Crystal record: SrCa2Pd2 (P4/mbm)

The starting structure is a calculated one from the Open Quantum Materials Database.

We optimised the atoms and lattice with plane-wave r2SCAN in our DFT code, keeping the symmetry. For comparison we relaxed it with PBEsol (our DFT code) and the machine-learned potential MACE-MPA-0.

Computing times, on virtual CPUs of a shared AMD EPYC server
Method | k-points | One run
r2SCAN (our DFT code) | 4×4×7 | 58 s on 1 CPU
r2SCAN (VASP) | 4×4×7 | not given
PBEsol (our DFT code) | 4×4×7 | 40 s on 1 CPU
r2SCAN+SOC (our DFT code) | 4×4×7 | 80 s on 4 CPUs
TM (VASP) | 4×4×7 | not given
HSE06 (our DFT code) | 4×4×7 | 2.4 min on 6 CPUs
MACE-MPA-0 | n/a | under 1 s on 1 CPU
One run is the wall time to compute the 10-atom cell from scratch, at fixed geometry with those k-points, plus any analysis of its bands, orbitals and charges, which differs between methods.

The density of states is a broadened average over interpolated bands, and can be 20% or more from the value at the Fermi level itself.

Formation energy (eV/atom): r2SCAN gives −0.537, PBEsol gives −0.506, MACE-MPA-0 gives −0.555
Volume per atom (Å³): r2SCAN gives 26.74, PBEsol gives 25.69, MACE-MPA-0 gives 27.42
Bulk modulus (GPa): PBEsol gives 42, MACE-MPA-0 gives 35
Density of states at E_F (states/eV per atom): r2SCAN gives 0.29, PBEsol gives 0.32
Shear modulus (GPa): PBEsol gives 19, MACE-MPA-0 gives 18
Debye temperature from elasticity (K): PBEsol gives 219, MACE-MPA-0 gives 215
Highest phonon at Γ (cm⁻¹): PBEsol gives 192, MACE-MPA-0 gives 173

It has no band gap in r2SCAN. It has none in HSE06 either. With 5×5×10 k-points in place of 4×4×7, r2SCAN gives a density of states at E_F of 0.33 states/eV per atom.

At 0 K, PBEsol finds no imaginary vibration at the zone centre.

The crystal is tetragonal, P4/mbm (No. 127), with a = 8.012 Å, c = 4.166 Å. Its sites are Ca 4h (0.344, 0.156, 1/2); Sr 2a (0, 0, 0); Pd 4g (0.125, 0.375, 0).